Relaxed structures: TaVMo

The outermost plane of V on both faces of a (100) film of TaVMo was replaced by Ti, Cr or Nb. The film has 15 atoms in its cell. They relaxed, at the in-plane lattice that an earlier step gave it.

A (100) film of TaVMo, about 8 Å thick (on the ordered crystal's own axes), relaxed in PBEsol:
15
Lattice="3.1231 0 0 0 9.4028 0 0 0 19.2462" pbc="T T F"
Ta 1.562 1.021 6.583
V 1.562 4.138 6.68
Mo 1.562 6.576 6.655
Ta 0 8.527 7.927
Mo 0 2.491 8.019
V 0 5.451 8.198
Ta 1.562 0.857 9.623
V 1.562 3.89 9.623
Mo 1.562 6.997 9.623
V 0 5.451 11.048
Mo 0 2.491 11.227
Ta 0 8.527 11.319
V 1.562 4.138 12.566
Mo 1.562 6.576 12.591
Ta 1.562 1.021 12.663

A (100) film of TaVMo, about 8 Å thick (on the ordered crystal's own axes), with Ti for the outermost V, relaxed in PBEsol:
15
Lattice="3.1231 0 0 0 9.4028 0 0 0 19.0805" pbc="T T F"
Ta 1.562 0.987 6.501
Ti 1.562 4.005 6.451
Mo 1.562 6.697 6.636
Mo 0 2.481 7.935
Ta 0 8.539 7.871
V 0 5.467 8.075
Ta 1.562 0.867 9.54
V 1.562 3.93 9.54
Mo 1.562 7.003 9.54
V 0 5.467 11.005
Mo 0 2.481 11.146
Ta 0 8.539 11.209
Mo 1.562 6.697 12.445
Ta 1.562 0.987 12.579
Ti 1.562 4.005 12.63

A (100) film of TaVMo, about 8 Å thick (on the ordered crystal's own axes), with Cr for the outermost V, spin-polarized, relaxed in PBEsol:
15
Lattice="3.1231 0 0 0 9.4028 0 0 0 19.0805" pbc="T T F"
Ta 1.562 1.016 6.497
Cr 1.562 4.003 6.647
Mo 1.562 6.734 6.638
Ta 0 8.536 7.872
Mo 0 2.465 7.96
V 0 5.46 8.043
Ta 1.562 0.823 9.54
V 1.562 3.918 9.54
Mo 1.562 6.98 9.54
V 0 5.46 11.037
Mo 0 2.465 11.121
Ta 0 8.536 11.208
Cr 1.562 4.003 12.434
Mo 1.562 6.734 12.442
Ta 1.562 1.016 12.583

A (100) film of TaVMo, about 8 Å thick (on the ordered crystal's own axes), with Nb for the outermost V, relaxed in PBEsol:
15
Lattice="3.1231 0 0 0 9.4028 0 0 0 19.0805" pbc="T T F"
Nb 1.562 4.094 6.393
Ta 1.562 1.032 6.491
Mo 1.562 6.637 6.566
Ta 0 8.525 7.837
Mo 0 2.468 7.96
V 0 5.462 8.106
Ta 1.562 0.831 9.54
V 1.562 3.895 9.54
Mo 1.562 6.989 9.54
V 0 5.462 10.975
Mo 0 2.468 11.121
Ta 0 8.525 11.244
Mo 1.562 6.637 12.515
Ta 1.562 1.032 12.59
Nb 1.562 4.094 12.688
